Relaxed structures: Si3C

Films of Si3C with (110) faces were cut to different thicknesses. Each has the bulk's composition, and bare surfaces. Indices refer to the conventional cell of the ordered crystal (Imm2). The in-plane lattice was held at the bulk's, and all atoms relaxed.

Si3C (Imm2), relaxed in PBEsol (GPAW):
{"group": "Imm2", "cell": {"a": 3.376, "b": 11.548, "c": 6.075}, "sites": [["C", "4d", 0, 0.3466, 0.6668], ["Si", "4d", 0, 0.1027, 0.3026], ["Si", "4d", 0, 0.1801, 0.6614], ["Si", "4d", 0, 0.3987, 0.3692]]}

The (110) surface of Si3C (Imm2), 6.5 Å film, relaxed in r2SCAN (VASP):
16
Lattice="6.7364 0.0159 0 -2.7348 5.4033 0 0 0 18.7935" pbc="T T F"
Si 4.558 4.012 6.481
Si 6.177 0.765 6.763
Si 2.144 3.74 7.46
C 4.735 0.134 7.582
Si 0.064 2.679 7.908
C -1.352 3.875 8.28
Si 3.82 3.063 8.983
Si 4.049 0.766 9.162
Si -0.752 5.123 9.631
Si 0.267 1.265 9.811
C 5.41 0.51 10.513
Si 2.801 4.064 10.885
C -0.649 4.197 11.211
Si 0.714 3.016 11.333
Si 4.725 3.424 12.03
Si 5.802 1.248 12.312

The (110) surface of Si3C (Imm2), 6.5 Å film, relaxed in PBEsol (GPAW):
16
Lattice="6.7392 0.0058 0 -2.7441 5.4215 0 0 0 18.7935" pbc="T T F"
Si 4.561 3.995 6.473
Si 6.216 0.756 6.781
Si 2.158 3.758 7.481
C 4.743 0.142 7.585
Si 0.07 2.709 7.913
C -1.351 3.901 8.274
Si 3.84 3.075 9.011
Si 4.047 0.768 9.166
Si -0.763 5.144 9.627
Si 0.244 1.254 9.783
C 5.397 0.505 10.52
Si 2.772 4.076 10.881
C -0.671 4.212 11.209
Si 0.689 3.015 11.312
Si 4.701 3.394 12.013
Si 5.815 1.224 12.32

The (110) surface of Si3C (Imm2), 9.7 Å film, relaxed in r2SCAN (VASP):
24
Lattice="6.7364 0.0159 0 -2.7348 5.4033 0 0 0 22.022" pbc="T T F"
Si 4.645 4.062 6.51
Si 6.192 0.743 6.842
Si 2.17 3.728 7.418
C 4.715 0.112 7.604
Si 0.126 2.64 7.931
C -1.265 3.853 8.345
Si 3.853 3.045 8.908
Si 4.039 0.754 9.171
Si -0.745 5.103 9.715
Si 0.278 1.279 9.875
C 5.389 0.525 10.553
Si 2.886 4.068 10.737
Si 0.852 3.038 11.285
C -0.51 4.327 11.469
Si 4.644 3.489 12.147
Si 4.902 1.174 12.307
Si 2.84 0.147 12.851
Si 1.104 1.654 13.114
C 6.218 0.853 13.677
Si 3.637 4.417 14.091
C 0.222 4.626 14.418
Si 1.55 3.414 14.604
Si -1.161 3.809 15.18
Si -0.185 1.618 15.512

The (110) surface of Si3C (Imm2), 9.7 Å film, relaxed in PBEsol (GPAW):
24
Lattice="6.7392 0.0058 0 -2.7441 5.4215 0 0 0 22.022" pbc="T T F"
Si 4.65 4.045 6.518
Si 6.227 0.74 6.854
Si 2.185 3.748 7.438
C 4.724 0.121 7.606
Si 0.136 2.667 7.937
C -1.262 3.874 8.348
Si 3.866 3.049 8.934
Si 4.042 0.75 9.181
Si -0.753 5.12 9.717
Si 0.27 1.275 9.863
C 5.389 0.523 10.558
Si 2.881 4.084 10.751
Si 0.84 3.051 11.271
C -0.52 4.343 11.464
Si 4.649 3.492 12.159
Si 4.9 1.171 12.306
Si 2.839 0.141 12.841
Si 1.09 1.644 13.088
C 6.206 0.843 13.674
Si 3.607 4.424 14.085
C 0.198 4.64 14.416
Si 1.523 3.413 14.584
Si -1.19 3.796 15.168
Si -0.177 1.603 15.504

The (110) surface of Si3C (Imm2), 12.9 Å film, relaxed in r2SCAN (VASP):
32
Lattice="6.7364 0.0159 0 -2.7348 5.4033 0 0 0 25.2506" pbc="T T F"
Si 4.676 4.08 6.5
Si 6.195 0.732 6.868
Si 2.17 3.719 7.363
C 4.722 0.099 7.631
Si 0.141 2.634 7.922
C -1.248 3.846 8.359
Si 3.846 3.038 8.865
Si 4.038 0.758 9.186
Si -0.73 5.095 9.739
Si 0.281 1.269 9.871
C 5.389 0.519 10.575
Si 2.891 4.053 10.69
Si 0.887 2.999 11.285
C -0.461 4.313 11.514
Si 4.652 3.482 12.077
Si 4.902 1.165 12.326
Si 2.839 0.12 12.925
Si 1.119 1.694 13.173
C 6.212 0.903 13.737
Si 3.738 4.442 13.966
Si 1.702 3.451 14.561
C 0.336 4.749 14.676
Si -1.245 3.89 15.379
Si 5.742 1.583 15.511
Si 3.678 0.576 16.065
Si 1.954 2.081 16.385
C 0.318 1.245 16.892
Si -2.263 4.811 17.328
C 1.069 5.038 17.619
Si 2.398 3.834 17.888
Si -0.313 4.225 18.382
Si 0.623 2.028 18.75

The (110) surface of Si3C (Imm2), 12.9 Å film, relaxed in PBEsol (GPAW):
32
Lattice="6.7392 0.0058 0 -2.7441 5.4215 0 0 0 25.2506" pbc="T T F"
Si -2.05 4.062 6.515
Si 6.237 0.729 6.895
Si 2.188 3.741 7.376
C 4.736 0.109 7.643
Si 0.157 2.665 7.93
C -1.242 3.866 8.369
Si 3.858 3.043 8.889
Si 4.041 0.757 9.204
Si -0.737 5.11 9.75
Si 0.274 1.264 9.86
C 5.391 0.519 10.586
Si 2.885 4.071 10.701
Si 0.88 3.006 11.277
C -0.465 4.326 11.514
Si 4.655 3.483 12.084
Si 4.904 1.16 12.332
Si 2.839 0.115 12.919
Si 1.115 1.691 13.167
C 6.211 0.894 13.736
Si 3.734 4.451 13.974
Si 1.689 3.465 14.549
C 0.323 4.765 14.665
Si -1.242 3.902 15.39
Si 5.74 1.578 15.501
Si 3.675 0.572 16.047
Si 1.942 2.073 16.361
C 0.302 1.242 16.881
Si -2.302 4.826 17.32
C 1.042 5.05 17.608
Si 2.367 3.832 17.874
Si -0.347 4.207 18.356
Si 0.623 2.01 18.735

The (110) surface of Si3C (Imm2), 16.1 Å film, relaxed in r2SCAN (VASP):
40
Lattice="6.7364 0.0159 0 -2.7348 5.4033 0 0 0 28.4791" pbc="T T F"
Si -2.055 4.069 6.49
Si 6.188 0.722 6.878
Si 2.16 3.712 7.327
C 4.715 0.088 7.638
Si 0.141 2.631 7.905
C -1.246 3.84 8.357
Si 3.836 3.033 8.838
Si 4.033 0.756 9.187
Si -0.729 5.089 9.742
Si 0.276 1.261 9.855
C 5.387 0.513 10.578
Si 2.89 4.043 10.663
Si 0.89 2.981 11.272
C -0.447 4.306 11.528
Si 4.65 3.479 12.045
Si 4.903 1.165 12.327
Si 2.855 0.115 12.95
Si 1.119 1.687 13.168
C 6.207 0.899 13.756
Si 3.743 4.429 13.924
Si 1.736 3.413 14.555
C 0.387 4.74 14.723
Si -1.237 3.889 15.311
Si 5.738 1.574 15.529
Si 3.679 0.546 16.152
Si 1.964 2.119 16.434
C 0.314 1.298 16.951
Si -2.144 4.838 17.207
Si 2.551 3.872 17.816
C 1.183 5.172 17.901
Si -0.395 4.315 18.624
Si -0.15 1.989 18.737
Si 4.523 1.004 19.292
Si 2.806 2.511 19.641
C 1.163 1.666 20.122
Si -1.419 5.236 20.574
C 4.658 0.059 20.841
Si 3.251 4.264 21.152
Si 0.54 4.651 21.601
Si 1.457 2.454 21.989

The (110) surface of Si3C (Imm2), 16.1 Å film, relaxed in PBEsol (GPAW):
40
Lattice="6.7392 0.0058 0 -2.7441 5.4215 0 0 0 28.4791" pbc="T T F"
Si -2.036 4.072 6.51
Si 6.237 0.723 6.915
Si 2.182 3.737 7.334
C 4.736 0.1 7.658
Si 0.163 2.668 7.917
C -1.235 3.863 8.372
Si 3.85 3.04 8.86
Si 4.039 0.759 9.212
Si 0.271 1.256 9.847
Si -0.732 5.105 9.759
C 5.391 0.516 10.595
Si 2.887 4.063 10.673
Si 0.888 2.988 11.267
C -0.445 4.321 11.534
Si 4.656 3.48 12.049
Si 4.906 1.164 12.339
Si 2.858 0.109 12.952
Si 1.116 1.683 13.165
C 6.207 0.893 13.761
Si 3.736 4.441 13.929
Si 1.728 3.424 14.55
C 0.38 4.754 14.718
Si -1.238 3.897 15.314
Si 5.739 1.567 15.527
Si 3.676 0.541 16.14
Si 1.957 2.114 16.43
C 0.305 1.295 16.945
Si -2.154 4.853 17.212
Si 2.534 3.885 17.806
C 1.167 5.188 17.884
Si -0.393 4.325 18.632
Si -0.157 1.991 18.72
Si 4.515 1 19.267
Si 2.789 2.503 19.619
C 1.142 1.661 20.107
Si -1.467 5.248 20.562
C 4.634 0.048 20.821
Si 3.215 4.26 21.145
Si 0.499 4.629 21.565
Si 1.447 2.43 21.969
